Relaxed structures: Ti2N2O

Films of Ti2N2O with (010) faces were cut to different thicknesses. Each has the bulk's composition, and bare surfaces. Indices refer to the conventional cell of the ordered crystal (Cmc21). The in-plane lattice was held at the bulk's, and all atoms relaxed.

The (010) surface of Ti2N2O (Cmc21), 6.1 Å film, relaxed in PBE (VASP):
20
Lattice="10.0931 0 0 0 5.4655 0 0 0 18.3828" pbc="T T F"
O 5.047 3.94 6.263
Ti 3.316 4.273 6.814
Ti 6.777 4.273 6.814
N 2.985 0.515 7.093
N 7.108 0.515 7.093
N 2.768 3.32 8.311
N 7.326 3.32 8.311
Ti 3.274 1.481 8.661
Ti 6.819 1.481 8.661
O 5.047 1.399 9.097
O 0 4.132 9.286
Ti 1.772 4.213 9.721
Ti 8.321 4.213 9.721
N 2.279 0.587 10.071
N 7.814 0.587 10.071
N 2.062 3.247 11.29
N 8.031 3.247 11.29
Ti 1.73 1.54 11.569
Ti 8.363 1.54 11.569
O 0 1.208 12.12

The (010) surface of Ti2N2O (Cmc21), 9.1 Å film, relaxed in PBE (VASP):
30
Lattice="10.0931 0 0 0 5.4655 0 0 0 21.4082" pbc="T T F"
O 5.047 3.93 6.299
Ti 3.306 4.257 6.825
Ti 6.787 4.257 6.825
N 2.955 0.499 7.08
N 7.139 0.499 7.08
N 2.74 3.317 8.326
N 7.354 3.317 8.326
Ti 3.264 1.465 8.645
Ti 6.829 1.465 8.645
O 5.047 1.383 9.028
O 0 4.066 9.462
Ti 1.795 4.242 9.745
Ti 8.299 4.242 9.745
N 2.26 0.601 10.053
N 7.834 0.601 10.053
N 2.26 3.333 11.355
N 7.834 3.333 11.355
Ti 1.795 1.509 11.663
Ti 8.299 1.509 11.663
O 0 1.333 11.947
O 5.047 4.116 12.38
Ti 3.264 4.198 12.764
Ti 6.829 4.198 12.764
N 2.74 0.584 13.083
N 7.354 0.584 13.083
N 2.955 3.231 14.328
N 7.139 3.231 14.328
Ti 3.306 1.524 14.584
Ti 6.787 1.524 14.584
O 5.047 1.197 15.109

The (010) surface of Ti2N2O (Cmc21), 12.1 Å film, relaxed in PBE (VASP):
40
Lattice="10.0931 0 0 0 5.4655 0 0 0 24.4337" pbc="T T F"
O 5.047 3.912 6.303
Ti 3.308 4.249 6.826
Ti 6.785 4.249 6.826
N 2.967 0.493 7.076
N 7.126 0.493 7.076
N 2.735 3.311 8.328
N 7.358 3.311 8.328
Ti 3.266 1.46 8.643
Ti 6.827 1.46 8.643
O 5.047 1.387 9.037
O 0 4.049 9.489
Ti 1.797 4.232 9.755
Ti 8.296 4.232 9.755
N 2.261 0.591 10.049
N 7.832 0.591 10.049
N 2.288 3.332 11.365
N 7.805 3.332 11.365
Ti 1.799 1.502 11.658
Ti 8.294 1.502 11.658
O 0 1.343 11.916
O 5.047 4.076 12.518
Ti 3.248 4.234 12.776
Ti 6.845 4.234 12.776
N 2.758 0.599 13.069
N 7.335 0.599 13.069
N 2.785 3.324 14.385
N 7.308 3.324 14.385
Ti 3.249 1.499 14.678
Ti 6.844 1.499 14.678
O 5.047 1.316 14.944
O 0 4.119 15.397
Ti 1.78 4.192 15.791
Ti 8.313 4.192 15.791
N 2.312 0.578 16.106
N 7.781 0.578 16.106
N 2.08 3.226 17.357
N 8.013 3.226 17.357
Ti 1.739 1.516 17.607
Ti 8.354 1.516 17.607
O 0 1.179 18.131
